Monoclinic TaW3SSe7 from first principles

The starting structure is that of WSe2 (P6_3/mmc), with 1/4 of the W replaced by Ta and 1/8 of the Se replaced by S in one ordered arrangement.

We optimised the atoms and lattice with plane-wave r2SCAN+D3(BJ) in our DFT code, keeping the symmetry. For comparison we relaxed it with rVV10 (our DFT code) and the hybrid HSE06+D3(BJ) (our DFT code).

Computing times, on virtual CPUs of a shared AMD EPYC server
Method | k-points | One run
r2SCAN+D3(BJ) (our DFT code) | 8×5×8 | 3.3 min on 4 CPUs
r2SCAN+D3(BJ) (VASP) | 8×5×8 | not given
rVV10 (our DFT code) | 8×5×8 | 3.2 min on 2 CPUs
r2SCAN (our DFT code) | 8×5×8 | 5.4 min on 6 CPUs
rMGGAC (VASP) | 8×5×8 | not given
HSE06+D3(BJ) (our DFT code) | 8×5×8 | 2.4 min on 16 CPUs
One run is the wall time to compute the 12-atom cell from scratch, at fixed geometry with those k-points, plus any analysis of its bands, orbitals and charges, which differs between methods.

The formation energy's elemental references include the S8 molecule. HSE06+D3(BJ) (our DFT code): In tests on layered crystals, this functional made a layer's own lattice about 1% too small, and put the layers about 3% too close. HSE06+D3(BJ) tends to make a metal's bands too wide and its moments too large, so a GGA is often nearer to measurement. The density of states is a broadened average over interpolated bands, and can be 20% or more from the value at the Fermi level itself.

The crystal is monoclinic (Cm). Its primitive cell in POSCAR format:
TaW3SSe7
1.0
0 3.3176 0
-1.1799 0 5.6334
13.2148 -1.6588 -0.1761
S Se Ta W
1 7 1 3
Direct
0.8155 0.4815 0.6309
0.9386 0.6053 0.8771
0.6913 0.0281 0.3826
0.5595 0.8957 0.1191
0.4371 0.1027 0.8742
0.1895 0.5204 0.379
0.3094 0.9753 0.6187
0.0614 0.3924 0.1228
0.1255 0.7988 0.251
0.8734 0.2101 0.7468
0.6254 0.2872 0.2509
0.3734 0.7024 0.7469

Property | Method and value
Formation energy (eV/atom) | r2SCAN+D3(BJ) gives −0.728, rVV10 gives −0.569, HSE06+D3(BJ) gives −0.740
Density of states within 0.4 eV of E_F (states/eV per atom) | r2SCAN+D3(BJ) gives 0.26, rVV10 gives 0.31, HSE06+D3(BJ) gives 0.19